Relaxed structures: Bi3TeSe3

In Bi3TeSe3, one Bi atom in 12 (next to 4 Se and 2 Te) was replaced by Mo, Sb or Pb. All runs used one cell of 28 atoms, in which the atoms and the lattice relaxed.

Bi3TeSe3 (P21/m), relaxed in PBEsol:
{"group": "P2_1/m", "cell": {"a": 9.314, "b": 4.043, "c": 11.93, "beta": 91.39}, "sites": [["Bi", "2e", 0.1179, 0.75, 0.1354], ["Bi", "2e", 0.3515, 0.25, 0.8546], ["Bi", "2e", 0.3543, 0.25, 0.3851], ["Se", "2e", 0.1207, 0.75, 0.8743], ["Se", "2e", 0.1373, 0.75, 0.3695], ["Se", "2e", 0.408, 0.25, 0.6235], ["Te", "2e", 0.3806, 0.25, 0.1203]]}

Mo substituting for Bi (next to 4 Se and 2 Te) in Bi3TeSe3 (P21/m), 1 in 12, spin-polarized, relaxed in r2SCAN:
28
Lattice="0 -8.2472 0 9.1942 0 -0.088 -0.2795 4.1236 12.0148" pbc="T T T"
Te 3.271 -7.087 1.426
Se 8.294 -7.022 1.448
Se 8.294 -3.287 1.448
Te 3.271 -3.222 1.426
Mo 1.044 -5.154 1.494
Bi 1.067 -1.031 1.549
Bi 6.026 -5.154 1.794
Bi 5.852 -1.031 1.827
Se 1.075 -5.154 4.108
Se 1.089 -1.031 4.352
Se 5.314 -5.154 4.49
Bi 3.034 -3.121 4.536
Se 5.268 -1.031 4.466
Bi 3.034 1.059 4.536
Bi 5.774 -5.154 7.358
Se 3.557 -3.061 7.434
Bi 5.845 -1.031 7.363
Se 3.557 0.999 7.434
Se 7.788 -3.119 7.559
Se 7.788 1.057 7.559
Bi 3.04 -2.988 10.15
Bi 3.04 0.927 10.15
Bi 7.898 -3.21 10.397
Bi 7.898 1.148 10.397
Se 1.097 3.093 10.413
Te 5.632 -1.031 10.525
Te 5.3 3.093 10.547
Se 0.66 -1.031 10.791

Mo substituting for Bi (next to 4 Se and 2 Te) in Bi3TeSe3 (P21/m), 1 in 12, spin-polarized, relaxed in PBEsol:
28
Lattice="0 -8.0365 0 9.1986 0 -0.1928 -0.4171 4.0183 11.9618" pbc="T T T"
Te 3.278 -6.841 1.298
Se 8.392 -6.802 1.323
Te 3.278 -3.205 1.298
Se 8.392 -3.244 1.323
Mo 1.036 -5.023 1.546
Bi 1.018 -1.005 1.51
Bi 5.913 -5.023 1.685
Bi 5.722 -1.005 1.687
Se 1.118 -5.023 4.044
Se 1.136 -1.005 4.292
Se 5.363 -5.023 4.412
Se 5.322 -1.005 4.37
Bi 3.128 -3.026 4.476
Bi 3.128 1.016 4.476
Bi 5.617 -5.023 7.291
Se 3.418 -2.977 7.31
Bi 5.694 -1.005 7.301
Se 3.418 0.968 7.31
Se 7.663 -3.046 7.477
Se 7.663 1.037 7.477
Bi 2.865 -2.862 10.097
Bi 2.865 0.853 10.097
Bi 7.748 -3.165 10.288
Bi 7.748 1.156 10.288
Te 5.48 -1.005 10.432
Se 0.925 3.014 10.374
Te 5.105 3.014 10.438
Se 0.509 -1.005 10.846

Sb substituting for Bi (next to 4 Se and 2 Te) in Bi3TeSe3 (P21/m), 1 in 12, relaxed in r2SCAN:
28
Lattice="0 -8.2476 0 9.3196 0 -0.058 -0.2433 4.1238 12.0033" pbc="T T T"
Te 3.492 -7.26 1.44
Te 3.492 -3.049 1.44
Se 8.235 -7.074 1.49
Se 8.235 -3.236 1.49
Bi 1.129 -1.031 1.643
Sb 0.981 -5.155 1.69
Bi 6.119 -5.155 1.706
Bi 5.893 -1.031 1.685
Se 1.143 -5.155 4.337
Se 5.428 -5.155 4.482
Se 1.198 -1.031 4.459
Se 5.368 -1.031 4.509
Bi 3.191 -3.084 4.622
Bi 3.191 1.022 4.622
Bi 5.891 -5.155 7.308
Bi 5.847 -1.031 7.348
Se 3.648 -3.142 7.465
Se 7.87 -3.049 7.503
Se 7.87 0.987 7.503
Se 3.648 1.08 7.465
Bi 3.061 -3.209 10.232
Bi 3.061 1.147 10.232
Bi 8.038 -2.95 10.297
Bi 8.038 0.888 10.297
Se 1.134 -1.031 10.395
Te 5.404 -1.031 10.533
Se 0.715 3.093 10.499
Te 5.748 3.093 10.541

Sb substituting for Bi (next to 4 Se and 2 Te) in Bi3TeSe3 (P21/m), 1 in 12, relaxed in PBEsol:
28
Lattice="0 -8.0864 0 9.2597 0 -0.0875 -0.2802 4.0432 11.946" pbc="T T T"
Te 3.485 -7.088 1.403
Se 8.172 -6.998 1.434
Se 8.172 -3.11 1.434
Te 3.485 -3.02 1.403
Sb 1.044 -5.054 1.6
Bi 1.096 -1.011 1.606
Bi 6.035 -5.054 1.685
Bi 5.933 -1.011 1.67
Se 1.154 -5.054 4.267
Se 5.414 -5.054 4.445
Se 1.181 -1.011 4.397
Se 5.377 -1.011 4.461
Bi 3.194 -3.03 4.555
Bi 3.194 1.008 4.555
Bi 5.802 -5.054 7.295
Bi 5.742 -1.011 7.316
Se 3.559 -3.077 7.409
Se 3.559 1.055 7.409
Se 7.786 -2.99 7.479
Se 7.786 0.969 7.479
Bi 3.002 -3.164 10.176
Bi 3.002 1.143 10.176
Bi 7.927 -2.889 10.266
Bi 7.927 0.868 10.266
Se 1.048 -1.011 10.423
Te 5.321 -1.011 10.474
Se 0.681 3.032 10.457
Te 5.636 3.032 10.476

Pb substituting for Bi (next to 4 Se and 2 Te) in Bi3TeSe3 (P21/m), 1 in 12, relaxed in r2SCAN:
28
Lattice="0 -8.317 0 9.2384 0 0.0828 -0.0549 4.1585 12.013" pbc="T T T"
Te 3.473 -7.26 1.492
Te 3.473 -3.136 1.492
Se 8.024 -7.349 1.589
Se 8.024 -3.047 1.589
Bi 1.056 -1.04 1.672
Pb 1.003 -5.198 1.784
Bi 5.932 -5.198 1.82
Bi 5.985 -1.04 1.85
Se 5.404 -5.198 4.547
Se 1.202 -1.04 4.462
Se 5.464 -1.04 4.547
Se 1.251 -5.198 4.672
Bi 3.188 -3.139 4.693
Bi 3.188 1.059 4.693
Bi 5.986 -5.198 7.434
Bi 6.044 -1.04 7.403
Se 3.813 -3.06 7.52
Se 3.813 0.98 7.52
Se 8.009 -3.172 7.598
Se 8.009 1.092 7.598
Bi 3.202 -2.984 10.272
Bi 3.202 0.905 10.272
Bi 8.134 -3.225 10.385
Bi 8.134 1.146 10.385
Se 0.871 -1.04 10.46
Se 1.29 3.119 10.481
Te 5.53 3.119 10.547
Te 5.862 -1.04 10.563

Pb substituting for Bi (next to 4 Se and 2 Te) in Bi3TeSe3 (P21/m), 1 in 12, relaxed in PBEsol:
28
Lattice="0 -8.1705 0 9.2086 0 0.068 -0.0728 4.0852 11.8904" pbc="T T T"
Se 8.031 -7.208 1.524
Te 3.49 -7.133 1.465
Te 3.49 -3.08 1.465
Se 8.031 -3.005 1.524
Bi 1.068 -1.021 1.634
Pb 1.006 -5.107 1.732
Bi 5.947 -5.107 1.769
Bi 5.94 -1.021 1.785
Se 1.179 -1.021 4.43
Se 5.38 -5.107 4.501
Se 5.418 -1.021 4.498
Se 1.215 -5.107 4.606
Bi 3.172 -3.079 4.636
Bi 3.172 1.036 4.636
Bi 5.943 -5.107 7.339
Bi 6.016 -1.021 7.318
Se 3.79 -3.01 7.445
Se 3.79 0.967 7.445
Se 7.984 -3.116 7.499
Se 7.984 1.074 7.499
Bi 3.168 -2.911 10.186
Bi 3.168 0.869 10.186
Bi 8.077 -3.188 10.292
Bi 8.077 1.145 10.292
Se 0.86 -1.021 10.375
Se 1.228 3.064 10.413
Te 5.793 -1.021 10.468
Te 5.485 3.064 10.457
